Relaxed structures: Hg3Zn2Se2Te3

Films of Hg3Zn2Se2Te3 with (010) faces were cut to different thicknesses. Each has the bulk's composition, and bare surfaces. Indices refer to the conventional cell of the ordered crystal (Cm). The in-plane lattice was held at the bulk's, and all atoms relaxed.

The (010) surface of Hg3Zn2Se2Te3 (Cm), 4.3 Å film, relaxed in r2SCAN:
20
Lattice="13.1574 0.011 0 -2.867 10.3928 0 0 0 15.1702" pbc="T T F"
Te 5.589 2.822 6.115
Te 7.108 6.785 6.066
Te -0.323 4.659 6.163
Se 1.427 8.83 6.406
Se 11.581 0.71 6.601
Zn 5.282 5.228 7.082
Hg 3.904 0.897 7.259
Zn 11.188 2.987 7.303
Hg -0.474 7.215 7.28
Hg 6.886 9.287 7.267
Hg 7.539 2.024 7.891
Hg 1.741 4.085 7.903
Hg 9.049 6.099 7.911
Zn 3.176 8.178 7.867
Zn 0.137 0.026 8.089
Se 3.569 5.901 8.569
Se 9.439 3.639 8.765
Te 4.822 9.861 9.007
Te 1.963 1.583 9.104
Te 10.735 8.023 9.055

The (010) surface of Hg3Zn2Se2Te3 (Cm), 4.3 Å film, relaxed in PBEsol:
20
Lattice="13.0446 -0.0001 0 -2.851 10.3015 0 0 0 15.1702" pbc="T T F"
Te 5.544 2.794 6.127
Te 7.044 6.708 6.08
Te -0.313 4.613 6.183
Se 1.4 8.749 6.386
Se 11.478 0.699 6.564
Zn 5.224 5.177 7.107
Hg 6.828 9.203 7.249
Hg 3.87 0.883 7.252
Zn 11.082 2.952 7.314
Hg -0.476 7.153 7.275
Hg 7.472 2.002 7.896
Hg 1.731 4.053 7.922
Hg 8.967 6.034 7.918
Zn 3.134 8.103 7.857
Zn 0.128 0.027 8.063
Se 3.53 5.85 8.606
Se 9.348 3.598 8.785
Te 10.64 7.945 9.044
Te 4.784 9.763 8.988
Te 1.947 1.557 9.091

The (010) surface of Hg3Zn2Se2Te3 (Cm), 6.5 Å film, relaxed in r2SCAN:
30
Lattice="13.1574 0.011 0 -2.867 10.3928 0 0 0 17.3405" pbc="T T F"
Te 5.816 2.87 6.172
Te -0.107 4.548 6.174
Te 7.181 6.669 6.178
Se 11.72 0.722 6.531
Se 1.714 8.651 6.499
Hg 4.122 0.795 6.867
Hg -0.416 7.186 6.934
Hg 6.973 9.334 6.905
Zn 5.186 5.243 7.034
Zn 11.169 2.995 7.074
Zn 12.828 0.251 8.67
Te 2.042 1.462 8.67
Hg 7.029 2.354 8.67
Se 9.501 3.663 8.67
Hg 1.169 4.157 8.67
Se 3.524 5.824 8.67
Hg 8.468 6.274 8.67
Te 10.72 8.049 8.67
Zn 2.791 8.259 8.67
Te 4.873 9.957 8.67
Zn 11.169 2.995 10.267
Zn 5.186 5.243 10.307
Hg -0.416 7.186 10.406
Hg 6.973 9.334 10.435
Hg 4.122 0.795 10.473
Se 11.72 0.722 10.809
Se 1.714 8.651 10.842
Te 5.816 2.87 11.169
Te -0.107 4.548 11.167
Te 7.181 6.669 11.162

The (010) surface of Hg3Zn2Se2Te3 (Cm), 6.5 Å film, relaxed in PBEsol:
30
Lattice="13.0446 -0.0001 0 -2.851 10.3015 0 0 0 17.3405" pbc="T T F"
Te 5.772 2.837 6.191
Te -0.1 4.505 6.199
Te 7.124 6.594 6.201
Se 11.623 0.7 6.528
Se 1.694 8.579 6.497
Hg 4.076 0.791 6.892
Hg 6.904 9.238 6.927
Hg -0.414 7.123 6.953
Zn 11.072 2.96 7.096
Zn 5.137 5.187 7.06
Zn 12.693 0.241 8.67
Te 2.011 1.446 8.67
Hg 6.973 2.315 8.67
Se 9.391 3.625 8.67
Hg 1.19 4.13 8.67
Se 3.464 5.777 8.67
Hg 8.41 6.204 8.67
Te 10.624 7.974 8.67
Zn 2.735 8.194 8.67
Te 4.818 9.858 8.67
Zn 11.072 2.96 10.244
Zn 5.137 5.187 10.281
Hg 4.076 0.791 10.449
Hg -0.414 7.123 10.387
Hg 6.904 9.238 10.413
Se 11.623 0.7 10.813
Se 1.694 8.579 10.843
Te 5.772 2.837 11.149
Te -0.1 4.505 11.142
Te 7.124 6.594 11.14

The (010) surface of Hg3Zn2Se2Te3 (Cm), 8.7 Å film, relaxed in r2SCAN:
40
Lattice="13.1574 0.011 0 -2.867 10.3928 0 0 0 19.5107" pbc="T T F"
Te 5.716 2.881 6.118
Te -0.169 4.567 6.075
Te 7.174 6.661 6.097
Se 11.686 0.707 6.541
Se 1.755 8.664 6.499
Hg 4.107 0.78 6.973
Hg -0.343 7.172 7.006
Hg 6.989 9.269 7.012
Zn 5.262 5.242 7.147
Zn 11.238 2.98 7.184
Hg 1.442 4.198 8.339
Hg 7.217 2.238 8.375
Hg 8.725 6.179 8.381
Zn 12.864 0.188 8.583
Zn 2.849 8.262 8.625
Te 2.03 1.467 8.726
Te 10.822 8.044 8.721
Se 9.566 3.594 8.785
Se 3.607 5.857 8.775
Te 4.958 9.902 8.802
Se 11.619 0.666 10.736
Te -0.187 4.7 10.709
Se 1.554 8.785 10.726
Te 5.677 2.842 10.789
Te 7.175 6.669 10.785
Zn 10.861 3.071 10.885
Zn 4.852 5.379 10.927
Hg 3.579 0.977 11.129
Hg -0.795 7.429 11.135
Hg 6.588 9.4 11.172
Zn 3.226 8.171 12.327
Zn 0.117 0.04 12.364
Hg 7.669 1.981 12.505
Hg 1.844 4.067 12.498
Hg 9.252 5.982 12.538
Se 9.768 3.473 13.011
Se 3.673 5.898 12.97
Te 2.029 1.459 13.413
Te 10.861 8.083 13.393
Te 4.976 9.769 13.436

The (010) surface of Hg3Zn2Se2Te3 (Cm), 8.7 Å film, relaxed in PBEsol:
40
Lattice="13.0446 -0.0001 0 -2.851 10.3015 0 0 0 19.5107" pbc="T T F"
Te 5.681 2.85 6.147
Te -0.153 4.518 6.111
Te 7.119 6.585 6.132
Se 11.59 0.685 6.534
Se 1.736 8.59 6.504
Hg 4.069 0.777 6.994
Hg -0.34 7.107 7.02
Hg 6.923 9.178 7.027
Zn 11.142 2.94 7.21
Zn 5.215 5.186 7.185
Hg 7.148 2.218 8.411
Hg 1.42 4.169 8.385
Hg 8.64 6.116 8.416
Zn 12.745 0.174 8.582
Zn 2.804 8.187 8.632
Te 2.008 1.453 8.73
Te 10.727 7.962 8.725
Se 9.47 3.56 8.796
Se 3.559 5.801 8.797
Te 4.903 9.807 8.8
Se 11.507 0.651 10.714
Te -0.193 4.656 10.711
Se 1.522 8.711 10.715
Te 5.63 2.812 10.785
Te 7.105 6.604 10.781
Zn 10.752 3.037 10.879
Zn 4.797 5.325 10.929
Hg 3.543 0.965 11.095
Hg -0.8 7.369 11.1
Hg 6.517 9.32 11.126
Zn 0.118 0.035 12.326
Zn 3.194 8.091 12.301
Hg 7.608 1.956 12.491
Hg 1.826 4.028 12.483
Hg 9.166 5.928 12.517
Se 9.683 3.439 13.006
Se 3.643 5.835 12.976
Te 2.022 1.434 13.379
Te 10.778 8.001 13.363
Te 4.944 9.669 13.4
